Relaxed structures: CF4

Hydrostatic pressure was applied to CF4. The atoms and the lattice relaxed at each pressure.

CF4 (C2/c), relaxed in HSE06+D3 (VASP):
{"group": "C2/c", "cell": {"a": 8.515, "b": 4.311, "c": 8.393, "beta": 119.42}, "sites": [["C", "4e", 0, 0.1865, 0.25], ["F", "8f", 0.0994, 0.364, 0.2052], ["F", "8f", 0.1067, 0.0088, 0.3911]]}

CF4 (C2/c), relaxed in rVV10 (our DFT code):
{"group": "C2/c", "cell": {"a": 8.365, "b": 4.209, "c": 8.193, "beta": 119.43}, "sites": [["C", "4e", 0, 0.3115, 0.25], ["F", "8f", 0.1024, 0.1272, 0.203], ["F", "8f", 0.1104, 0.4962, 0.3965]]}

CF4 (C2/c), relaxed in PBEsol+D3(BJ) (SIESTA):
{"group": "C2/c", "cell": {"a": 8.144, "b": 4.192, "c": 7.985, "beta": 118.73}, "sites": [["C", "4e", 0, 0.0728, 0.75], ["F", "8f", 0.0297, 0.2586, 0.8994], ["F", "8f", 0.151, 0.1123, 0.2979]]}

CF4 (C2/c), at 1 GPa, relaxed in HSE06+D3 (VASP):
{"group": "C2/c", "cell": {"a": 8.295, "b": 4.15, "c": 8.068, "beta": 119.07}, "sites": [["C", "4e", 0, 0.1928, 0.25], ["F", "8f", 0.1018, 0.377, 0.2028], ["F", "8f", 0.1089, 0.0083, 0.3959]]}

CF4 (C2/c), at 1 GPa, relaxed in rVV10 (our DFT code):
{"group": "C2/c", "cell": {"a": 8.183, "b": 4.075, "c": 7.933, "beta": 119.04}, "sites": [["C", "4e", 0, 0.3048, 0.25], ["F", "8f", 0.1051, 0.1146, 0.2019], ["F", "8f", 0.1115, 0.4955, 0.4007]]}

CF4 (C2/c), at 1 GPa, relaxed in r2SCAN+D3(BJ) (our DFT code):
{"group": "C2/c", "cell": {"a": 8.134, "b": 4.067, "c": 7.968, "beta": 119.33}, "sites": [["C", "4e", 0, 0.3077, 0.25], ["F", "8f", 0.1049, 0.1201, 0.2042], ["F", "8f", 0.1102, 0.4959, 0.3987]]}

CF4 (C2/c), at 1 GPa, relaxed in PBEsol+D3(BJ) (SIESTA):
{"group": "C2/c", "cell": {"a": 7.989, "b": 4.06, "c": 7.911, "beta": 119.94}, "sites": [["C", "4e", 0, 0.0654, 0.25], ["F", "8f", 0.0358, 0.257, 0.403], ["F", "8f", 0.1545, 0.1253, 0.7971]]}

CF4 (C2/c), at 2 GPa, relaxed in rVV10 (our DFT code):
{"group": "C2/c", "cell": {"a": 8.07, "b": 3.995, "c": 7.78, "beta": 118.83}, "sites": [["C", "4e", 0, 0.3006, 0.25], ["F", "8f", 0.1067, 0.1068, 0.2011], ["F", "8f", 0.1123, 0.495, 0.4033]]}

CF4 (C2/c), at 2 GPa, relaxed in PBEsol+D3(BJ) (SIESTA):
{"group": "C2/c", "cell": {"a": 7.895, "b": 3.962, "c": 7.783, "beta": 119.74}, "sites": [["C", "4e", 0, 0.3083, 0.25], ["F", "8f", 0.1095, 0.1129, 0.2026], ["F", "8f", 0.1159, 0.4956, 0.9053]]}

CF4 (C2/c), at 3 GPa, relaxed in HSE06+D3 (VASP):
{"group": "C2/c", "cell": {"a": 8.027, "b": 3.983, "c": 7.745, "beta": 118.7}, "sites": [["C", "4e", 0, 0.2003, 0.25], ["F", "8f", 0.1057, 0.3918, 0.2015], ["F", "8f", 0.1109, 0.0082, 0.4014]]}

CF4 (C2/c), at 3 GPa, relaxed in rVV10 (our DFT code):
{"group": "C2/c", "cell": {"a": 7.987, "b": 3.937, "c": 7.67, "beta": 118.66}, "sites": [["C", "4e", 0, 0.2023, 0.25], ["F", "8f", 0.1081, 0.3988, 0.2007], ["F", "8f", 0.1128, 0.0051, 0.4052]]}

CF4 (C2/c), at 3 GPa, relaxed in r2SCAN+D3(BJ) (our DFT code):
{"group": "C2/c", "cell": {"a": 7.936, "b": 3.914, "c": 7.649, "beta": 118.72}, "sites": [["C", "4e", 0, 0.2023, 0.25], ["F", "8f", 0.1077, 0.397, 0.2022], ["F", "8f", 0.1113, 0.0071, 0.4036]]}

CF4 (C2/c), at 3 GPa, relaxed in PBEsol+D3(BJ) (SIESTA):
{"group": "C2/c", "cell": {"a": 7.837, "b": 3.904, "c": 7.637, "beta": 119.28}, "sites": [["C", "4e", 0, 0.3018, 0.25], ["F", "8f", 0.1108, 0.1037, 0.2021], ["F", "8f", 0.1152, 0.4995, 0.9075]]}
